Relaxed structures: CaThI6

In CaThI6, a fraction x of the I atoms was replaced by Br. Every composition used one cell of 8 atoms with 6 of these sites, and the atoms and the lattice relaxed.

CaThI6 (C2/m), relaxed in r2SCAN+D4:
{"group": "C2/m", "cell": {"a": 7.634, "b": 13.101, "c": 7.622, "beta": 108.48}, "sites": [["Ca", "2a", 0, 0, 0], ["I", "4i", 0.2481, 0.5, 0.2559], ["I", "8j", 0.2458, 0.3353, 0.7491], ["Th", "2d", 0, 0.5, 0.5]]}

CaThI6 (C2/m), relaxed in HSE06+D3(BJ):
{"group": "C2/m", "cell": {"a": 7.512, "b": 12.561, "c": 7.497, "beta": 109.01}, "sites": [["Ca", "2a", 0, 0, 0], ["I", "4i", 0.2496, 0.5, 0.2562], ["I", "8j", 0.2458, 0.328, 0.7503], ["Th", "2d", 0, 0.5, 0.5]]}

CaThI4Br2 (C2), relaxed in rVV10:
{"group": "C2", "cell": {"a": 7.566, "b": 12.294, "c": 7.553, "beta": 110.01}, "sites": [["Br", "4c", 0.2441, 0.3343, 0.7457], ["Ca", "2a", 0, 0.9865, 0], ["I", "4c", 0.2494, 0.5027, 0.2542], ["I", "4c", 0.2499, 0.173, 0.2454], ["Th", "2b", 0, 0.4935, 0.5]]}

CaThI4Br2 (C2), relaxed in r2SCAN+D4:
{"group": "C2", "cell": {"a": 7.562, "b": 12.629, "c": 7.552, "beta": 109.66}, "sites": [["Br", "4c", 0.2438, 0.3428, 0.7452], ["Ca", "2a", 0, 0.9894, 0], ["I", "4c", 0.2477, 0.4988, 0.2547], ["I", "4c", 0.2484, 0.6669, 0.7515], ["Th", "2b", 0, 0.4939, 0.5]]}

CaThI4Br2 (C2), relaxed in HSE06+D3(BJ):
{"group": "C2", "cell": {"a": 7.453, "b": 12.109, "c": 7.438, "beta": 109.96}, "sites": [["Br", "4c", 0.2431, 0.3342, 0.7449], ["Ca", "2a", 0, 0.9865, 0], ["I", "4c", 0.2487, 0.6726, 0.754], ["I", "4c", 0.2491, 0.5035, 0.255], ["Th", "2b", 0, 0.493, 0.5]]}

CaThI2Br4 (C2), relaxed in rVV10:
{"group": "C2", "cell": {"a": 7.206, "b": 12.241, "c": 7.204, "beta": 105.72}, "sites": [["Br", "4c", 0.242, 0.3353, 0.7487], ["Br", "4c", 0.2435, 0.9995, 0.7393], ["Ca", "2a", 0, 0.9884, 0], ["I", "4c", 0.245, 0.6741, 0.7571], ["Th", "2b", 0, 0.4937, 0.5]]}

CaThI2Br4 (C2), relaxed in r2SCAN+D4:
{"group": "C2", "cell": {"a": 7.19, "b": 12.636, "c": 7.183, "beta": 105.46}, "sites": [["Br", "4c", 0.2423, 0.3442, 0.7484], ["Br", "4c", 0.2468, 0.995, 0.7406], ["Ca", "2a", 0, 0.9914, 0], ["I", "4c", 0.2443, 0.6679, 0.7534], ["Th", "2b", 0, 0.4942, 0.5]]}

CaThI2Br4 (C2), relaxed in HSE06+D3(BJ):
{"group": "C2", "cell": {"a": 7.112, "b": 12.084, "c": 7.107, "beta": 105.62}, "sites": [["Br", "4c", 0.2403, 0.3357, 0.7482], ["Br", "4c", 0.2428, 0.0004, 0.737], ["Ca", "2a", 0, 0.9882, 0], ["I", "4c", 0.2431, 0.6732, 0.7573], ["Th", "2b", 0, 0.4933, 0.5]]}

CaThIBr5 (P1), relaxed in rVV10:
8
Lattice="3.5549 -5.9724 0.0588 3.6185 6.0099 0.0442 -2.1352 -0.0198 6.8433" pbc="T T T"
Ca 3.641 5.931 0.064
Br 1.308 1.929 1.707
Br 1.294 -2.021 1.755
Br 4.852 -0.056 1.833
Th 2.506 -0.029 3.452
Br 0.178 0.09 5.093
Br 3.72 -1.955 5.218
I 3.753 2.184 5.234

CaThIBr5 (P1), relaxed in r2SCAN+D4:
8
Lattice="3.554 -6.1472 0.0713 3.6011 6.176 0.0488 -2.1133 -0.022 6.8313" pbc="T T T"
Ca 3.619 6.114 0.069
Br 1.304 1.899 1.732
Br 1.297 -1.983 1.757
Br 4.827 -0.062 1.841
Th 2.508 -0.034 3.455
Br 0.208 0.033 5.096
Br 3.731 -1.929 5.206
I 3.753 2.162 5.222

CaThIBr5 (P1), relaxed in HSE06+D3(BJ):
8
Lattice="3.5091 -5.902 0.0573 3.576 5.9416 0.0522 -2.1016 -0.0151 6.758" pbc="T T T"
Ca 3.599 5.863 0.071
Br 1.292 -1.987 1.739
Br 1.307 1.898 1.688
Br 4.794 -0.046 1.832
Th 2.479 -0.028 3.411
Br 0.183 0.094 5.016
Br 3.667 -1.918 5.157
I 3.698 2.151 5.174

CaThBr6 (C2/m), relaxed in rVV10:
{"group": "C2/m", "cell": {"a": 7.138, "b": 11.647, "c": 7.128, "beta": 107.23}, "sites": [["Br", "4i", 0.2473, 0, 0.7433], ["Br", "8j", 0.2452, 0.3306, 0.7511], ["Ca", "2a", 0, 0, 0], ["Th", "2d", 0, 0.5, 0.5]]}

CaThBr6 (C2/m), relaxed in r2SCAN+D4:
{"group": "C2/m", "cell": {"a": 7.121, "b": 11.903, "c": 7.111, "beta": 106.92}, "sites": [["Br", "4i", 0.2497, 0, 0.7438], ["Br", "8j", 0.2447, 0.3369, 0.7492], ["Ca", "2a", 0, 0, 0], ["Th", "2d", 0, 0.5, 0.5]]}

CaThBr6 (C2/m), relaxed in HSE06+D3(BJ):
{"group": "C2/m", "cell": {"a": 7.055, "b": 11.535, "c": 7.042, "beta": 107.08}, "sites": [["Br", "4i", 0.2474, 0, 0.7417], ["Br", "8j", 0.2435, 0.332, 0.7506], ["Ca", "2a", 0, 0, 0], ["Th", "2d", 0, 0.5, 0.5]]}
